Relaxed structures: Hf4C2SbTe

In Hf4C2SbTe, one Sb atom in 4 was replaced by Si or Mo. All runs used one cell of 32 atoms, in which the atoms and the lattice relaxed.

Si substituting for Sb in Hf4C2SbTe (P-6m2), 1 in 4, relaxed in r2SCAN:
{"group": "P-6m2", "cell": {"a": 6.907, "c": 13.344}, "sites": [["C", "2i", "2/3", "1/3", 0.2498], ["C", "6n", 0.1668, 0.3336, 0.2517], ["Hf", "2g", 0, 0, 0.165], ["Hf", "2h", "1/3", "2/3", 0.3402], ["Hf", "6n", 0.0063, 0.5031, 0.1617], ["Hf", "6n", 0.3349, 0.1675, 0.3393], ["Sb", "3j", 0.3314, 0.1657, 0], ["Si", "1c", "1/3", "2/3", 0], ["Te", "1b", 0, 0, 0.5], ["Te", "3k", 0.5001, 0.0003, 0.5]]}

Si substituting for Sb in Hf4C2SbTe (P-6m2), 1 in 4, relaxed in PBEsol:
{"group": "P-6m2", "cell": {"a": 6.827, "c": 13.312}, "sites": [["C", "2i", "2/3", "1/3", 0.2497], ["C", "6n", 0.1669, 0.3338, 0.2517], ["Hf", "2g", 0, 0, 0.1649], ["Hf", "2h", "1/3", "2/3", 0.3406], ["Hf", "6n", 0.0058, 0.5029, 0.1617], ["Hf", "6n", 0.3349, 0.1674, 0.3397], ["Sb", "3j", 0.3314, 0.1657, 0], ["Si", "1c", "1/3", "2/3", 0], ["Te", "1b", 0, 0, 0.5], ["Te", "3k", 0.5001, 0.0003, 0.5]]}

Si substituting for Sb in Hf4C2SbTe (P-6m2), 1 in 4, relaxed in HSE06:
{"group": "P-6m2", "cell": {"a": 6.887, "c": 13.359}, "sites": [["C", "2i", "2/3", "1/3", 0.25], ["C", "6n", 0.1668, 0.3337, 0.2518], ["Hf", "2g", 0, 0, 0.1652], ["Hf", "2h", "1/3", "2/3", 0.3407], ["Hf", "6n", 0.0057, 0.5028, 0.162], ["Hf", "6n", 0.3348, 0.1674, 0.3399], ["Sb", "3j", 0.3314, 0.1657, 0], ["Si", "1c", "1/3", "2/3", 0], ["Te", "1b", 0, 0, 0.5], ["Te", "3k", 0.5001, 0.0003, 0.5]]}

Mo substituting for Sb in Hf4C2SbTe (P-6m2), 1 in 4, relaxed in r2SCAN:
{"group": "Amm2", "cell": {"a": 13.587, "b": 6.878, "c": 11.895}, "sites": [["C", "4c", 0.253, 0, 0.832], ["C", "4c", 0.2586, 0, 0.3341], ["C", "8f", 0.2549, 0.2494, 0.0846], ["Hf", "4c", 0.1644, 0, 0.6616], ["Hf", "4c", 0.1682, 0, 0.17], ["Hf", "4c", 0.341, 0, 0.9999], ["Hf", "4c", 0.3436, 0, 0.5017], ["Hf", "8f", 0.1672, 0.2428, 0.4198], ["Hf", "8f", 0.3413, 0.2484, 0.7509], ["Mo", "2a", 0, 0, 0.4259], ["Sb", "2a", 0, 0, 0.0072], ["Sb", "4d", 0, 0.2468, 0.7469], ["Te", "2b", 0.5, 0, 0.1674], ["Te", "2b", 0.5, 0, 0.6678], ["Te", "4e", 0.5, 0.2494, 0.9174]]}

Mo substituting for Sb in Hf4C2SbTe (P-6m2), 1 in 4, relaxed in PBEsol:
{"group": "Amm2", "cell": {"a": 13.555, "b": 6.791, "c": 11.758}, "sites": [["C", "4c", 0.2526, 0, 0.832], ["C", "4c", 0.2577, 0, 0.3342], ["C", "8f", 0.2545, 0.2496, 0.0846], ["Hf", "4c", 0.1643, 0, 0.6621], ["Hf", "4c", 0.1681, 0, 0.1696], ["Hf", "4c", 0.3413, 0, 0.9999], ["Hf", "4c", 0.3437, 0, 0.5017], ["Hf", "8f", 0.1669, 0.2437, 0.4195], ["Hf", "8f", 0.3416, 0.2485, 0.7508], ["Mo", "2a", 0, 0, 0.429], ["Sb", "2a", 0, 0, 0.0058], ["Sb", "4d", 0, 0.2468, 0.747], ["Te", "2b", 0.5, 0, 0.1673], ["Te", "2b", 0.5, 0, 0.6676], ["Te", "4e", 0.5, 0.2495, 0.9172]]}

Mo substituting for Sb in Hf4C2SbTe (P-6m2), 1 in 4, relaxed in HSE06:
{"group": "Amm2", "cell": {"a": 13.599, "b": 6.856, "c": 11.865}, "sites": [["C", "4c", 0.2411, 0, 0.8349], ["C", "4c", 0.2468, 0, 0.3329], ["C", "8f", 0.2448, 0.2496, 0.5853], ["Hf", "4c", 0.1557, 0, 0.0023], ["Hf", "4c", 0.1582, 0, 0.5006], ["Hf", "4c", 0.3314, 0, 0.6709], ["Hf", "4c", 0.3357, 0, 0.162], ["Hf", "8f", 0.158, 0.2483, 0.2516], ["Hf", "8f", 0.3326, 0.243, 0.9204], ["Mo", "2b", 0.5, 0, 0.926], ["Sb", "2b", 0.5, 0, 0.5089], ["Sb", "4e", 0.5, 0.2473, 0.2482], ["Te", "2a", 0, 0, 0.1685], ["Te", "2a", 0, 0, 0.6681], ["Te", "4d", 0, 0.2494, 0.418]]}
